Relaxed structures: HfTi3Si4

A uniaxial stress strained HfTi3Si4 along [010]. Positive strain is tensile. Indices refer to the conventional cell of the ordered crystal (Pmmm). The atoms and the rest of the lattice relaxed, so that the only stress is the imposed one.

HfTi3Si4 (Pmmm), unstable to distortion according to a learned potential, relaxed in PBEsol (VASP):
{"group": "Pmmm", "cell": {"a": 3.681, "b": 4.234, "c": 7.619}, "sites": [["Hf", "1d", 0.5, 0, 0.5], ["Si", "2q", 0, 0, 0.2412], ["Si", "2t", 0.5, 0.5, 0.2446], ["Ti", "1b", 0.5, 0, 0], ["Ti", "1e", 0, 0.5, 0], ["Ti", "1g", 0, 0.5, 0.5]]}

HfTi3Si4 (Pmmm), -1% uniaxial strain along [010], relaxed in PBEsol (VASP):
{"group": "Pmmm", "cell": {"a": 3.695, "b": 4.192, "c": 7.638}, "sites": [["Hf", "1d", 0.5, 0, 0.5], ["Si", "2q", 0, 0, 0.2415], ["Si", "2t", 0.5, 0.5, 0.2445], ["Ti", "1b", 0.5, 0, 0], ["Ti", "1e", 0, 0.5, 0], ["Ti", "1g", 0, 0.5, 0.5]]}

HfTi3Si4 (Pmmm), +1% uniaxial strain along [010], relaxed in PBEsol (VASP):
{"group": "Pmmm", "cell": {"a": 3.667, "b": 4.277, "c": 7.601}, "sites": [["Hf", "1d", 0.5, 0, 0.5], ["Si", "2q", 0, 0, 0.2409], ["Si", "2t", 0.5, 0.5, 0.2447], ["Ti", "1b", 0.5, 0, 0], ["Ti", "1e", 0, 0.5, 0], ["Ti", "1g", 0, 0.5, 0.5]]}

HfTi3Si4 (Pmmm), +2% uniaxial strain along [010], relaxed in PBEsol (VASP):
{"group": "Pmmm", "cell": {"a": 3.654, "b": 4.319, "c": 7.585}, "sites": [["Hf", "1d", 0.5, 0, 0.5], ["Si", "2q", 0, 0, 0.2406], ["Si", "2t", 0.5, 0.5, 0.2449], ["Ti", "1b", 0.5, 0, 0], ["Ti", "1e", 0, 0.5, 0], ["Ti", "1g", 0, 0.5, 0.5]]}

HfTi3Si4 (Pmmm), +2% uniaxial strain along [010], other dimensions held, relaxed in PBEsol (VASP):
{"group": "Pmmm", "cell": {"a": 3.681, "b": 4.319, "c": 7.619}, "sites": [["Hf", "1d", 0.5, 0, 0.5], ["Si", "2q", 0, 0, 0.2408], ["Si", "2t", 0.5, 0.5, 0.2448], ["Ti", "1b", 0.5, 0, 0], ["Ti", "1e", 0, 0.5, 0], ["Ti", "1g", 0, 0.5, 0.5]]}
